Relaxed structures: CrFe2Ni5

One point defect at a time was put into CrFe2Ni5: Fe-on-Cr antisite; Fe-on-Ni antisite (next to 4 Fe and 8 Ni). The perfect cell has 32 atoms. Its lattice was held, and the atoms relaxed.

A neutral Fe-on-Cr antisite in CrFe2Ni5 (I4/mmm), 32-atom cell, spin-polarized, relaxed in PBEsol (doubtful):
{"group": "I4/mmm", "cell": {"a": 6.965, "c": 14.174}, "sites": [["Cr", "2b", 0, 0, 0.5], ["Cr", "4d", 0, 0.5, 0.25], ["Fe", "2a", 0, 0, 0], ["Fe", "8f", 0.25, 0.25, 0.25], ["Fe", "8h", 0.2492, 0.2492, 0.5], ["Ni", "4c", 0, 0.5, 0], ["Ni", "4e", 0, 0, 0.2497], ["Ni", "16n", 0, 0.2502, 0.3745], ["Ni", "16n", 0, 0.2505, 0.1248]]}

A neutral Fe-on-Ni antisite (next to 4 Fe and 8 Ni) in CrFe2Ni5 (I4/mmm), 32-atom cell, spin-polarized, relaxed in PBEsol (doubtful):
{"group": "I4/mmm", "cell": {"a": 6.965, "c": 14.174}, "sites": [["Cr", "4c", 0, 0.5, 0], ["Cr", "4e", 0, 0, 0.25], ["Fe", "2a", 0, 0, 0], ["Fe", "8f", 0.25, 0.25, 0.25], ["Fe", "8h", 0.2493, 0.2493, 0.5], ["Ni", "2b", 0, 0, 0.5], ["Ni", "4d", 0, 0.5, 0.25], ["Ni", "16n", 0, 0.2503, 0.3746], ["Ni", "16n", 0, 0.2508, 0.125]]}
